Relaxed structures: SnGe3Se2Te2

In SnGe3Se2Te2, a fraction x of the Se atoms was replaced by S. Every composition used one cell of 16 atoms with 4 of these sites, and the atoms and the lattice relaxed.

SnGe3Se2Te2 (Cm), relaxed in PBEsol (VASP):
{"group": "Cm", "cell": {"a": 7.126, "b": 4.109, "c": 13.944, "beta": 99.92}, "sites": [["Ge", "2a", 0.0039, 0.5, 0.5089], ["Ge", "2a", 0.2569, 0, 0.7654], ["Ge", "2a", 0.4987, 0.5, 0.9907], ["Se", "2a", 0.1302, 0.5, 0.8948], ["Se", "2a", 0.3722, 0, 0.1211], ["Sn", "2a", 0.2449, 0.5, 0.2343], ["Te", "2a", 0.131, 0, 0.3961], ["Te", "2a", 0.3831, 0.5, 0.6517]]}

SnGe3SeSTe2 (Pm), relaxed in PBEsol (VASP):
{"group": "Pm", "cell": {"a": 7.072, "b": 4.077, "c": 13.837, "beta": 99.71}, "sites": [["Ge", "1a", 0.0085, 0, 0.9901], ["Ge", "1a", 0.2582, 0, 0.7694], ["Ge", "1a", 0.5079, 0, 0.5063], ["Ge", "1b", 0.4797, 0.5, 0.9891], ["Ge", "1b", 0.7519, 0.5, 0.7692], ["Ge", "1b", 0.9986, 0.5, 0.5101], ["S", "1b", 0.1359, 0.5, 0.9016], ["S", "1b", 0.8804, 0.5, 0.1215], ["Se", "1a", 0.3717, 0, 0.1201], ["Se", "1a", 0.6291, 0, 0.8954], ["Sn", "1a", 0.7554, 0, 0.2254], ["Sn", "1b", 0.2331, 0.5, 0.2326], ["Te", "1a", 0.1311, 0, 0.3961], ["Te", "1a", 0.8835, 0, 0.6533], ["Te", "1b", 0.3841, 0.5, 0.6543], ["Te", "1b", 0.6329, 0.5, 0.3914]]}

SnGe3S2Te2 (Cm), relaxed in PBEsol (VASP):
{"group": "Cm", "cell": {"a": 7.242, "b": 4.055, "c": 13.383, "beta": 101.69}, "sites": [["Ge", "2a", 0.2114, 0.5, 0.2185], ["Ge", "2a", 0.4721, 0.5, 0.0044], ["Ge", "2a", 0.4817, 0, 0.486], ["S", "2a", 0.1544, 0.5, 0.8883], ["S", "2a", 0.3924, 0, 0.1059], ["Sn", "2a", 0.2516, 0, 0.7716], ["Te", "2a", 0.1281, 0, 0.3485], ["Te", "2a", 0.3872, 0.5, 0.6138]]}
